Relaxed structures: YCuC

In YCuC, a fraction x of the Y atoms was replaced by Lu. Every composition used one cell of 12 atoms with 4 of these sites, and the atoms and the lattice relaxed.

YCuC (P42/mmc), relaxed in PBEsol (GPAW):
{"group": "P4_2/mmc", "cell": {"a": 3.733, "c": 6.648}, "sites": [["C", "2c", 0, 0.5, 0], ["Cu", "2b", 0.5, 0.5, 0], ["Y", "2e", 0, 0, 0.25]]}

YCuC (P42/mmc), relaxed in r2SCAN+SOC (our DFT code):
{"group": "P4_2/mmc", "cell": {"a": 3.744, "c": 6.761}, "sites": [["C", "2c", 0, 0.5, 0], ["Cu", "2b", 0.5, 0.5, 0], ["Y", "2e", 0, 0, 0.25]]}

Y3LuCu4C4 (I-42m), relaxed in PBEsol (GPAW):
{"group": "I-42m", "cell": {"a": 5.267, "c": 13.155}, "sites": [["C", "8i", 0.246, 0.246, 0.8769], ["Cu", "8h", 0, 0.5, 0.1219], ["Lu", "2a", 0, 0, 0], ["Y", "2b", 0, 0, 0.5], ["Y", "4e", 0, 0, 0.2499]]}

Y3LuCu4C4 (I-42m), relaxed in r2SCAN+SOC (our DFT code):
{"group": "I-42m", "cell": {"a": 5.281, "c": 13.363}, "sites": [["C", "8i", 0.2457, 0.2457, 0.8774], ["Cu", "8h", 0, 0.5, 0.1224], ["Lu", "2a", 0, 0, 0], ["Y", "2b", 0, 0, 0.5], ["Y", "4e", 0, 0, 0.2497]]}

Y3LuCu4C4 (I-42m), relaxed in HSE06 (our DFT code):
{"group": "I-42m", "cell": {"a": 5.317, "c": 13.355}, "sites": [["C", "8i", 0.2468, 0.2468, 0.8766], ["Cu", "8h", 0, 0.5, 0.1228], ["Lu", "2a", 0, 0, 0], ["Y", "2b", 0, 0, 0.5], ["Y", "4e", 0, 0, 0.2497]]}

YLuCu2C2 (Fmmm), relaxed in PBEsol (GPAW):
{"group": "Fmmm", "cell": {"a": 7.431, "b": 7.435, "c": 13.017}, "sites": [["C", "8d", 0.25, 0, 0.25], ["C", "8h", 0, 0.2423, 0], ["Cu", "8e", 0.25, 0.25, 0], ["Cu", "8f", 0.25, 0.25, 0.25], ["Lu", "8i", 0, 0, 0.1249], ["Y", "8i", 0, 0, 0.375]]}

YLuCu2C2 (Fmmm), relaxed in r2SCAN+SOC (our DFT code):
{"group": "Fmmm", "cell": {"a": 7.446, "b": 7.449, "c": 13.207}, "sites": [["C", "8d", 0.25, 0, 0.25], ["C", "8h", 0, 0.2416, 0.5], ["Cu", "8e", 0.25, 0.25, 0], ["Cu", "8f", 0.25, 0.25, 0.25], ["Lu", "8i", 0, 0, 0.3753], ["Y", "8i", 0, 0, 0.1251]]}

YLuCu2C2 (Fmmm), relaxed in HSE06 (our DFT code):
{"group": "Fmmm", "cell": {"a": 7.501, "b": 7.503, "c": 13.244}, "sites": [["C", "8d", 0.25, 0, 0.25], ["C", "8h", 0, 0.2438, 0.5], ["Cu", "8e", 0.25, 0.25, 0], ["Cu", "8f", 0.25, 0.25, 0.25], ["Lu", "8i", 0, 0, 0.3753], ["Y", "8i", 0, 0, 0.1252]]}

YLu3Cu4C4 (I-42m), relaxed in PBEsol (GPAW):
{"group": "I-42m", "cell": {"a": 5.244, "c": 12.88}, "sites": [["C", "8i", 0.2462, 0.2462, 0.1265], ["Cu", "8h", 0, 0.5, 0.1292], ["Lu", "2a", 0, 0, 0], ["Lu", "4e", 0, 0, 0.2499], ["Y", "2b", 0, 0, 0.5]]}

YLu3Cu4C4 (I-42m), relaxed in r2SCAN+SOC (our DFT code):
{"group": "I-42m", "cell": {"a": 5.251, "c": 13.05}, "sites": [["C", "8i", 0.2458, 0.2458, 0.127], ["Cu", "8h", 0, 0.5, 0.1288], ["Lu", "2a", 0, 0, 0], ["Lu", "4e", 0, 0, 0.2498], ["Y", "2b", 0, 0, 0.5]]}

YLu3Cu4C4 (I-42m), relaxed in HSE06 (our DFT code):
{"group": "I-42m", "cell": {"a": 5.292, "c": 13.134}, "sites": [["C", "8i", 0.247, 0.247, 0.1265], ["Cu", "8h", 0, 0.5, 0.1272], ["Lu", "2a", 0, 0, 0], ["Lu", "4e", 0, 0, 0.2497], ["Y", "2b", 0, 0, 0.5]]}

LuCuC (P42/mmc), relaxed in r2SCAN (our DFT code):
{"group": "P4_2/mmc", "cell": {"a": 3.703, "c": 6.461}, "sites": [["C", "2c", 0, 0.5, 0], ["Cu", "2b", 0.5, 0.5, 0], ["Lu", "2e", 0, 0, 0.25]]}

LuCuC (P42/mmc), relaxed in PBEsol (GPAW):
{"group": "P4_2/mmc", "cell": {"a": 3.699, "c": 6.373}, "sites": [["C", "2c", 0, 0.5, 0], ["Cu", "2b", 0.5, 0.5, 0], ["Lu", "2e", 0, 0, 0.25]]}

LuCuC (P42/mmc), relaxed in r2SCAN+SOC (our DFT code):
{"group": "P4_2/mmc", "cell": {"a": 3.702, "c": 6.449}, "sites": [["C", "2c", 0, 0.5, 0], ["Cu", "2b", 0.5, 0.5, 0], ["Lu", "2e", 0, 0, 0.25]]}

LuCuC (P42/mmc), relaxed in HSE06 (our DFT code):
{"group": "P4_2/mmc", "cell": {"a": 3.734, "c": 6.511}, "sites": [["C", "2c", 0, 0.5, 0], ["Cu", "2b", 0.5, 0.5, 0], ["Lu", "2e", 0, 0, 0.25]]}
